Tl8S2TeSe (P-1)

Tl8S2TeSe was built from Tl4SSe (C2/m) by replacing 50% of the Se by Te in an ordered pattern.

Method
Our DFT code relaxed the cell in PBEsol, with our DFT code's soft PAW datasets, plane waves to 420 eV, Gaussian smearing of 0.1 eV. A copy was also relaxed with the machine-learned potential PET-MAD-S 1.6, r2SCAN (our DFT code) and the hybrid HSE06 (our DFT code).

Computing times, on virtual CPUs of a shared AMD EPYC server
Method | k-points | One run
PBEsol (our DFT code) | 5×5×4 | 2 min on 1 CPU
r2SCAN-L (VASP) | 5×5×4 | not given
r2SCAN (our DFT code) | 5×5×4 | 68 s on 2 CPUs
HSEsol (our DFT code) | 5×5×4 | 72 s on 8 CPUs
HSE06 (our DFT code) | 5×5×4 | 1.9 min on 8 CPUs
PET-MAD-S 1.6 | n/a | under 1 s on 1 CPU
One run is the wall time to compute the 12-atom cell from scratch, at fixed geometry with those k-points, plus any analysis of its bands, orbitals and charges, which differs between methods.

The formation energy's elemental references include the S8 molecule.

Structure
The crystal is triclinic (P-1). Its primitive cell in fractional coordinates:
a, b, c = 7.043, 7.043, 8.817 Å; α, β, γ = 71.88°, 108.34°, 77.51°
S 0.5 0.5 0
S 0.5 0.5 0.5
Te 0 0 0
Se 0 0 0.5
Tl 0.4937 0.2122 0.8211
Tl 0.5124 0.2012 0.3262
Tl 0.5063 0.7878 0.1789
Tl 0.4876 0.7988 0.6738
Tl 0.9608 0.3332 0.1684
Tl 0.9563 0.3258 0.6465
Tl 0.0392 0.6668 0.8316
Tl 0.0437 0.6742 0.3535

Properties
Property | PBEsol | PET-MAD-S 1.6 | r2SCAN | HSE06
Formation energy (eV/atom) | −0.271 | −0.440 | −0.405 | −0.356
Volume per atom (Å³) | 30.83 | 32.99 | 33.40 | 35.13
Bulk modulus (GPa) | 21 | 17 | 16 | 11
Shear modulus (GPa) | 10 | 9 | 8 | 6
Debye temperature from elasticity (K) | 112 | 110 | 102 | 88

It has no band gap in PBEsol.

Stability
At 0 K, PBEsol finds no imaginary vibration at the zone centre, though r2SCAN finds a vibration that is very soft or unstable.